Relaxed structures: Gd2Pd6In

A uniaxial stress strained Gd2Pd6In along [0001]. Positive strain is tensile. Indices refer to the conventional cell of the ordered crystal (P-3m1). The atoms and the rest of the lattice relaxed, so that the only stress is the imposed one.

Gd2Pd6In (P-3m1), -1.5% uniaxial strain along [0001], spin-polarized, relaxed in PBEsol:
{"group": "P-3m1", "cell": {"a": 5.693, "c": 5.913}, "sites": [["Gd", "2d", "1/3", "2/3", 0.1889], ["In", "1a", 0, 0, 0], ["Pd", "6i", 0.1763, 0.3527, 0.6772]]}

Gd2Pd6In (P-3m1), -1.5% uniaxial strain along [0001], spin-polarized, relaxed in r2SCAN:
{"group": "P-3m1", "cell": {"a": 5.757, "c": 5.929}, "sites": [["Gd", "2d", "1/3", "2/3", 0.1883], ["In", "1a", 0, 0, 0], ["Pd", "6i", 0.1768, 0.3536, 0.6787]]}

Gd2Pd6In (P-3m1), -1.5% uniaxial strain along [0001], spin-polarized, relaxed in HSE06:
{"group": "P-3m1", "cell": {"a": 5.79, "c": 5.911}, "sites": [["Gd", "2d", "1/3", "2/3", 0.1959], ["In", "1a", 0, 0, 0], ["Pd", "6i", 0.1766, 0.3532, 0.6806]]}

Gd2Pd6In (P-3m1), -0.75% uniaxial strain along [0001], spin-polarized, relaxed in PBEsol:
{"group": "P-3m1", "cell": {"a": 5.677, "c": 5.958}, "sites": [["Gd", "2d", "1/3", "2/3", 0.1898], ["In", "1a", 0, 0, 0], ["Pd", "6i", 0.1758, 0.3516, 0.6768]]}

Gd2Pd6In (P-3m1), -0.75% uniaxial strain along [0001], spin-polarized, relaxed in r2SCAN:
{"group": "P-3m1", "cell": {"a": 5.74, "c": 5.974}, "sites": [["Gd", "2d", "1/3", "2/3", 0.1894], ["In", "1a", 0, 0, 0], ["Pd", "6i", 0.1762, 0.3525, 0.6784]]}

Gd2Pd6In (P-3m1), -0.75% uniaxial strain along [0001], spin-polarized, relaxed in HSE06:
{"group": "P-3m1", "cell": {"a": 5.773, "c": 5.956}, "sites": [["Gd", "2d", "1/3", "2/3", 0.1974], ["In", "1a", 0, 0, 0], ["Pd", "6i", 0.176, 0.352, 0.6802]]}

Gd2Pd6In (P-3m1), +0.75% uniaxial strain along [0001], spin-polarized, relaxed in PBEsol:
{"group": "P-3m1", "cell": {"a": 5.648, "c": 6.048}, "sites": [["Gd", "2d", "1/3", "2/3", 0.192], ["In", "1a", 0, 0, 0], ["Pd", "6i", 0.1748, 0.3496, 0.6761]]}

Gd2Pd6In (P-3m1), +0.75% uniaxial strain along [0001], spin-polarized, relaxed in r2SCAN:
{"group": "P-3m1", "cell": {"a": 5.71, "c": 6.064}, "sites": [["Gd", "2d", "1/3", "2/3", 0.1918], ["In", "1a", 0, 0, 0], ["Pd", "6i", 0.1752, 0.3504, 0.6777]]}

Gd2Pd6In (P-3m1), +0.75% uniaxial strain along [0001], spin-polarized, relaxed in HSE06:
{"group": "P-3m1", "cell": {"a": 5.743, "c": 6.046}, "sites": [["Gd", "2d", "1/3", "2/3", 0.1999], ["In", "1a", 0, 0, 0], ["Pd", "6i", 0.175, 0.3499, 0.6794]]}

Gd2Pd6In (P-3m1), +1.5% uniaxial strain along [0001], spin-polarized, relaxed in PBEsol:
{"group": "P-3m1", "cell": {"a": 5.634, "c": 6.093}, "sites": [["Gd", "2d", "1/3", "2/3", 0.1934], ["In", "1a", 0, 0, 0], ["Pd", "6i", 0.1743, 0.3486, 0.6757]]}

Gd2Pd6In (P-3m1), +1.5% uniaxial strain along [0001], spin-polarized, relaxed in r2SCAN:
{"group": "P-3m1", "cell": {"a": 5.695, "c": 6.11}, "sites": [["Gd", "2d", "1/3", "2/3", 0.1932], ["In", "1a", 0, 0, 0], ["Pd", "6i", 0.1747, 0.3494, 0.6773]]}

Gd2Pd6In (P-3m1), +1.5% uniaxial strain along [0001], spin-polarized, relaxed in HSE06:
{"group": "P-3m1", "cell": {"a": 5.729, "c": 6.091}, "sites": [["Gd", "2d", "1/3", "2/3", 0.2013], ["In", "1a", 0, 0, 0], ["Pd", "6i", 0.1745, 0.3489, 0.679]]}

Gd2Pd6In (P-3m1), +1.5% uniaxial strain along [0001], other dimensions held, spin-polarized, relaxed in PBEsol:
{"group": "P-3m1", "cell": {"a": 5.662, "c": 6.093}, "sites": [["Gd", "2d", "1/3", "2/3", 0.1961], ["In", "1a", 0, 0, 0], ["Pd", "6i", 0.1745, 0.3489, 0.6758]]}

Gd2Pd6In (P-3m1), +1.5% uniaxial strain along [0001], other dimensions held, spin-polarized, relaxed in r2SCAN:
{"group": "P-3m1", "cell": {"a": 5.725, "c": 6.11}, "sites": [["Gd", "2d", "1/3", "2/3", 0.1958], ["In", "1a", 0, 0, 0], ["Pd", "6i", 0.1749, 0.3497, 0.6775]]}

Gd2Pd6In (P-3m1), +1.5% uniaxial strain along [0001], other dimensions held, spin-polarized, relaxed in HSE06:
{"group": "P-3m1", "cell": {"a": 5.758, "c": 6.091}, "sites": [["Gd", "2d", "1/3", "2/3", 0.2037], ["In", "1a", 0, 0, 0], ["Pd", "6i", 0.1746, 0.3493, 0.6792]]}
